Relaxed structures: InAlP2

In InAlP2, one P atom in 12 (site 1 of 6) was replaced by C, Si or Se. All runs used one cell of 24 atoms, in which the atoms and the lattice relaxed.

InAlP2 (Pm), relaxed in r2SCAN (our DFT code):
{"group": "Pm", "cell": {"a": 6.971, "b": 4.018, "c": 9.834, "beta": 90.05}, "sites": [["Al", "1a", 0.0008, 0, 0.0006], ["Al", "1b", 0.1611, 0.5, 0.6738], ["Al", "1b", 0.8382, 0.5, 0.3268], ["In", "1a", 0.3267, 0, 0.341], ["In", "1a", 0.674, 0, 0.659], ["In", "1b", 0.502, 0.5, 0.9996], ["P", "1a", 0.0132, 0, 0.7585], ["P", "1a", 0.3173, 0, 0.0837], ["P", "1a", 0.6831, 0, 0.4], ["P", "1b", 0.1456, 0.5, 0.4325], ["P", "1b", 0.487, 0.5, 0.7412], ["P", "1b", 0.8508, 0.5, 0.0835]]}

InAlP2 (Pm), relaxed in PBEsol (our DFT code):
{"group": "Pm", "cell": {"a": 6.941, "b": 4.008, "c": 9.803, "beta": 90.01}, "sites": [["Al", "1a", 0.0002, 0, 0.0005], ["Al", "1b", 0.1615, 0.5, 0.6739], ["Al", "1b", 0.8377, 0.5, 0.3267], ["In", "1a", 0.3264, 0, 0.341], ["In", "1a", 0.6745, 0, 0.659], ["In", "1b", 0.5017, 0.5, 0.9996], ["P", "1a", 0.0134, 0, 0.7582], ["P", "1a", 0.3177, 0, 0.0839], ["P", "1a", 0.6825, 0, 0.4002], ["P", "1b", 0.1459, 0.5, 0.4323], ["P", "1b", 0.4882, 0.5, 0.7414], ["P", "1b", 0.8502, 0.5, 0.0833]]}

InAlP2 (Pm), relaxed in vdW-DF3-opt1 (Quantum ESPRESSO):
{"group": "Pm", "cell": {"a": 6.961, "b": 4.015, "c": 9.824, "beta": 90.04}, "sites": [["Al", "1a", 0.1611, 0, 0.674], ["Al", "1a", 0.8379, 0, 0.3266], ["Al", "1b", 0.0003, 0.5, 0.0005], ["In", "1a", 0.5021, 0, 0.9997], ["In", "1b", 0.3265, 0.5, 0.3412], ["In", "1b", 0.6744, 0.5, 0.6588], ["P", "1a", 0.1453, 0, 0.4327], ["P", "1a", 0.4874, 0, 0.7411], ["P", "1a", 0.851, 0, 0.0833], ["P", "1b", 0.0136, 0.5, 0.7585], ["P", "1b", 0.3172, 0.5, 0.0838], ["P", "1b", 0.6831, 0.5, 0.3997]]}

InAlP2 (Pm), relaxed in r2SCAN+D3(BJ)+SOC (our DFT code):
{"group": "Pm", "cell": {"a": 6.939, "b": 4.0, "c": 9.79, "beta": 90.04}, "sites": [["Al", "1a", 0.0006, 0, 0.0006], ["Al", "1b", 0.1611, 0.5, 0.6739], ["Al", "1b", 0.838, 0.5, 0.3267], ["In", "1a", 0.3266, 0, 0.3411], ["In", "1a", 0.6743, 0, 0.6589], ["In", "1b", 0.5022, 0.5, 0.9996], ["P", "1a", 0.0133, 0, 0.7585], ["P", "1a", 0.3173, 0, 0.0838], ["P", "1a", 0.683, 0, 0.3998], ["P", "1b", 0.1454, 0.5, 0.4326], ["P", "1b", 0.4872, 0.5, 0.7411], ["P", "1b", 0.8508, 0.5, 0.0834]]}

C substituting for P (site 1 of 6) in InAlP2 (Pm), 1 in 12, relaxed in r2SCAN (our DFT code):
24
Lattice="-6.9078 -3.9274 0.0281 6.9078 -3.9274 -0.0281 -0.0399 -3.9274 9.7857" pbc="T T T"
P -1.099 -5.891 0.834
P -4.71 -3.975 0.807
P 2.198 -3.879 0.778
P -1.033 -1.964 0.826
Al -1.131 -1.964 3.199
In 2.281 -7.863 3.291
Al -1.128 -5.891 3.254
In 2.281 -3.919 3.291
P -2.202 -7.87 4.001
P -2.202 -3.912 4.001
P -5.917 -5.891 4.276
P 1.029 -5.891 4.269
In 4.502 -7.637 6.527
Al 1.072 -9.819 6.632
In -2.406 -8.073 6.555
Al 1.364 -5.891 6.67
C 3.287 -5.891 7.23
P -3.562 -5.891 7.254
P 0.039 -7.826 7.409
P 0.039 -3.956 7.409
In 3.434 -5.891 9.429
Al -0.046 -11.758 9.768
Al -0.046 -7.879 9.768
In -3.472 -5.891 9.765

C substituting for P (site 1 of 6) in InAlP2 (Pm), 1 in 12, relaxed in PBEsol (our DFT code):
24
Lattice="-6.8511 -3.9342 0.025 6.8511 -3.9342 -0.025 -0.0355 -3.9342 9.7469" pbc="T T T"
P -1.095 -5.901 0.833
P -4.661 -3.986 0.802
P 2.19 -3.882 0.777
P -1.025 -1.967 0.816
Al -1.121 -5.901 3.244
Al -1.126 -1.967 3.183
In 2.254 -7.877 3.28
In 2.254 -3.926 3.28
P -2.18 -7.885 3.992
P -2.18 -3.918 3.992
P -5.859 -5.901 4.259
P 1.032 -5.901 4.254
In -2.394 -8.089 6.532
In 4.457 -7.648 6.507
Al 1.061 -9.835 6.613
Al 1.365 -5.901 6.647
P -3.512 -5.901 7.218
C 3.285 -5.901 7.205
P 0.043 -7.833 7.372
P 0.043 -3.969 7.372
In 3.404 -5.901 9.391
Al -0.048 -11.777 9.725
Al -0.048 -7.894 9.725
In -3.453 -5.901 9.72

C substituting for P (site 1 of 6) in InAlP2 (Pm), 1 in 12, relaxed in vdW-DF3-opt1 (Quantum ESPRESSO):
24
Lattice="-6.9 -3.9211 0.0291 6.9 -3.9211 -0.0291 -0.0413 -3.9211 9.777" pbc="T T T"
P -1.101 -5.882 0.835
P -4.705 -3.974 0.807
P 2.195 -3.869 0.778
P -1.032 -1.961 0.822
Al -1.132 -1.961 3.192
In 2.278 -7.851 3.288
Al -1.128 -5.882 3.251
In 2.278 -3.912 3.288
P -2.2 -7.858 4
P -2.199 -3.905 4
P -5.915 -5.882 4.279
P 1.025 -5.882 4.271
In 4.496 -7.623 6.521
Al 1.069 -9.803 6.632
In -2.404 -8.062 6.551
Al 1.367 -5.882 6.666
P -3.555 -5.882 7.243
C 3.29 -5.882 7.222
P 0.037 -7.808 7.399
P 0.037 -3.955 7.399
In 3.434 -5.882 9.416
Al -0.05 -11.738 9.757
Al -0.05 -7.867 9.757
In -3.471 -5.882 9.754

C substituting for P (site 1 of 6) in InAlP2 (Pm), 1 in 12, relaxed in r2SCAN+D3(BJ)+SOC (our DFT code):
24
Lattice="-6.8798 -3.9087 0.0294 6.8798 -3.9087 -0.0294 -0.0418 -3.9087 9.7415" pbc="T T T"
P -1.096 -5.863 0.831
P -4.691 -3.957 0.804
P 2.189 -3.86 0.774
P -1.029 -1.954 0.822
Al -1.124 -5.863 3.238
Al -1.128 -1.954 3.184
In 2.271 -7.825 3.276
In 2.271 -3.901 3.276
P -2.194 -7.832 3.984
P -2.194 -3.894 3.984
P -5.895 -5.863 4.259
P 1.022 -5.863 4.252
In -2.396 -8.034 6.526
In 4.484 -7.601 6.497
Al 1.066 -9.772 6.604
Al 1.358 -5.863 6.64
P -3.547 -5.863 7.22
C 3.274 -5.863 7.195
P 0.036 -7.786 7.374
P 0.036 -3.94 7.374
In 3.42 -5.863 9.386
Al -0.049 -11.702 9.724
Al -0.049 -7.842 9.724
In -3.459 -5.863 9.721

Si substituting for P (site 1 of 6) in InAlP2 (Pm), 1 in 12, relaxed in r2SCAN (our DFT code):
24
Lattice="-7.0206 -3.9807 0.0271 7.0206 -3.9807 -0.0271 -0.0382 -3.9807 9.9241" pbc="T T T"
In -3.485 -5.971 0.018
Al -7.006 -3.979 0.041
Al 0.015 -3.983 0.014
In -3.495 -1.99 0.014
P -1.043 -5.971 0.84
P -1.052 -1.99 0.834
P -4.799 -3.978 0.882
P 2.222 -3.983 0.855
Al -1.141 -5.971 3.213
Al -1.139 -1.99 3.237
In 2.282 -7.951 3.384
In 2.282 -3.991 3.384
P -2.237 -7.954 3.96
P -2.237 -3.988 3.96
P -6.013 -5.971 4.322
P 0.978 -5.971 4.285
In -2.279 -7.993 6.505
In -2.279 -3.949 6.505
Al 1.03 -5.971 6.649
Al 1.114 -9.952 6.674
P -3.615 -5.971 7.377
Si 3.346 -5.971 7.387
P 0.062 -7.97 7.542
P 0.062 -3.972 7.542

Si substituting for P (site 1 of 6) in InAlP2 (Pm), 1 in 12, relaxed in PBEsol (our DFT code):
24
Lattice="-6.9926 -3.9671 0.0271 6.9926 -3.9671 -0.0271 -0.0382 -3.9671 9.8965" pbc="T T T"
In -3.471 -5.951 0.019
Al -6.98 -3.966 0.04
Al 0.012 -3.968 0.013
P -1.043 -5.951 0.834
P -1.053 -1.984 0.831
P -4.776 -3.965 0.882
P 2.217 -3.969 0.855
Al -1.139 -5.951 3.201
Al -1.137 -1.984 3.228
In 2.271 -7.923 3.375
In 2.271 -3.978 3.375
P -2.234 -7.926 3.953
P -2.234 -3.975 3.953
P -5.988 -5.951 4.309
P 0.974 -5.951 4.271
In -2.266 -7.967 6.487
In -2.266 -3.934 6.487
Al 1.025 -5.951 6.63
Al 1.116 -9.918 6.656
P -3.589 -5.951 7.358
Si 3.335 -5.951 7.367
P 0.063 -7.944 7.521
P 0.063 -3.957 7.521
In -3.52 -5.951 9.908

Si substituting for P (site 1 of 6) in InAlP2 (Pm), 1 in 12, relaxed in vdW-DF3-opt1 (Quantum ESPRESSO):
24
Lattice="-7.0116 -3.9752 0.0289 7.0116 -3.9752 -0.0289 -0.0408 -3.9752 9.9156" pbc="T T T"
In -3.477 -5.963 0.016
Al -6.998 -3.974 0.041
Al 0.013 -3.976 0.012
P -1.04 -5.963 0.837
P -1.05 -1.988 0.833
P -4.792 -3.975 0.885
P 2.22 -3.975 0.856
Al -1.141 -5.963 3.206
Al -1.139 -1.988 3.232
In 2.277 -7.939 3.383
In 2.277 -3.986 3.383
P -2.236 -7.942 3.956
P -2.236 -3.983 3.956
P -6.009 -5.963 4.323
P 0.972 -5.963 4.284
In -2.277 -7.987 6.499
In -2.277 -3.939 6.499
Al 1.024 -5.963 6.646
Al 1.114 -9.938 6.672
P -3.606 -5.963 7.37
Si 3.336 -5.963 7.377
P 0.061 -7.959 7.538
P 0.061 -3.966 7.538
In -3.53 -5.963 9.929

Si substituting for P (site 1 of 6) in InAlP2 (Pm), 1 in 12, relaxed in r2SCAN+D3(BJ)+SOC (our DFT code):
24
Lattice="-6.989 -3.9617 0.0274 6.989 -3.9617 -0.0274 -0.0386 -3.9617 9.881" pbc="T T T"
In -3.468 -5.943 0.018
Al -6.975 -3.96 0.041
Al 0.014 -3.963 0.013
In -3.477 -1.981 0.013
P -1.038 -5.943 0.836
P -1.047 -1.981 0.83
P -4.777 -3.959 0.879
P 2.212 -3.964 0.852
Al -1.137 -5.943 3.198
Al -1.134 -1.981 3.222
In 2.271 -7.913 3.37
In 2.271 -3.972 3.37
P -2.229 -7.916 3.943
P -2.229 -3.969 3.943
P -5.988 -5.943 4.305
P 0.972 -5.943 4.267
In -2.268 -7.956 6.476
In -2.268 -3.929 6.476
Al 1.11 -9.904 6.646
Al 1.024 -5.943 6.621
P -3.596 -5.943 7.344
Si 3.331 -5.943 7.354
P 0.062 -7.933 7.51
P 0.062 -3.952 7.51

Se substituting for P (site 1 of 6) in InAlP2 (Pm), 1 in 12, relaxed in r2SCAN (our DFT code):
24
Lattice="-7.0769 -4.0205 0.0087 7.0769 -4.0205 -0.0087 -0.0121 -4.0205 9.8092" pbc="T T T"
Al -7.064 -4.027 0.028
Al 0.013 -4.014 0.019
In -3.511 -2.01 0.017
In -3.52 -6.031 0.204
P -1.024 -6.031 0.803
P -4.858 -3.992 0.829
P 2.219 -4.049 0.821
P -1.056 -2.01 0.808
Al -1.136 -6.031 3.193
Al -1.138 -2.01 3.201
In 2.3 -8.037 3.363
In 2.3 -4.024 3.363
P -2.255 -8.042 3.883
P -2.255 -4.02 3.883
P -6.07 -6.031 4.232
P 1.002 -6.031 4.234
In -2.23 -7.923 6.412
In -2.23 -4.139 6.412
Al 1.132 -10.051 6.589
Al 1.026 -6.031 6.591
P -3.67 -6.031 7.275
Se 3.411 -6.031 7.264
P 0.097 -8.054 7.446
P 0.097 -4.008 7.446

Se substituting for P (site 1 of 6) in InAlP2 (Pm), 1 in 12, relaxed in PBEsol (our DFT code):
24
Lattice="-7.034 -4.0152 0.0008 7.034 -4.0152 -0.0008 -0.0011 -4.0152 9.7899" pbc="T T T"
Al -7.029 -4.021 0.023
Al 0.005 -4.009 0.022
In -3.487 -2.008 0.013
In -3.503 -6.023 0.191
P -1.024 -6.023 0.8
P -4.824 -3.985 0.825
P 2.21 -4.045 0.824
P -1.051 -2.008 0.808
Al -1.131 -6.023 3.184
Al -1.129 -2.008 3.193
In 2.285 -8.026 3.357
In 2.285 -4.019 3.357
P -2.243 -8.032 3.874
P -2.243 -4.014 3.874
P -6.022 -6.023 4.216
P 1.004 -6.023 4.226
In -2.206 -7.908 6.392
In -2.206 -4.138 6.392
Al 1.133 -10.038 6.577
Al 1.031 -6.023 6.58
P -3.632 -6.023 7.264
Se 3.417 -6.023 7.253
P 0.106 -8.044 7.434
P 0.106 -4.001 7.434

Se substituting for P (site 1 of 6) in InAlP2 (Pm), 1 in 12, relaxed in vdW-DF3-opt1 (Quantum ESPRESSO):
24
Lattice="-7.0697 -4.0212 0.0054 7.0697 -4.0212 -0.0054 -0.0076 -4.0212 9.8059" pbc="T T T"
Al -7.062 -4.027 0.027
Al 0.008 -4.015 0.021
In -3.504 -2.011 0.014
In -3.519 -6.032 0.204
P -1.021 -6.032 0.8
P 2.214 -4.054 0.823
P -4.855 -3.988 0.829
P -1.053 -2.011 0.808
Al -1.134 -6.032 3.187
Al -1.136 -2.011 3.197
In 2.298 -8.038 3.365
In 2.298 -4.026 3.365
P -2.252 -8.043 3.876
P -2.252 -4.021 3.876
P -6.063 -6.032 4.228
P 1.001 -6.032 4.235
In -2.223 -7.922 6.407
In -2.223 -4.141 6.407
Al 1.133 -10.053 6.587
Al 1.032 -6.032 6.592
P -3.664 -6.032 7.271
Se 3.421 -6.032 7.262
P 0.104 -8.056 7.447
P 0.104 -4.007 7.447

Se substituting for P (site 1 of 6) in InAlP2 (Pm), 1 in 12, relaxed in r2SCAN+D3(BJ)+SOC (our DFT code):
24
Lattice="-7.0437 -3.9987 0.0118 7.0437 -3.9987 -0.0118 -0.0164 -3.9987 9.7517" pbc="T T T"
Al -7.033 -4.005 0.029
Al 0.011 -3.993 0.017
In -3.49 -1.999 0.016
In -3.506 -5.998 0.206
P -1.028 -5.998 0.799
P -4.833 -3.97 0.825
P 2.21 -4.028 0.814
P -1.051 -1.999 0.801
Al -1.137 -5.998 3.179
Al -1.135 -1.999 3.183
In 2.29 -7.993 3.345
In 2.29 -4.003 3.345
P -2.248 -7.999 3.859
P -2.248 -3.997 3.859
P -6.044 -5.998 4.209
P 0.994 -5.998 4.208
In -2.217 -7.882 6.376
In -2.217 -4.114 6.376
Al 1.125 -9.997 6.551
Al 1.016 -5.998 6.554
P -3.653 -5.998 7.231
Se 3.391 -5.998 7.226
P 0.095 -8.012 7.402
P 0.095 -3.985 7.402
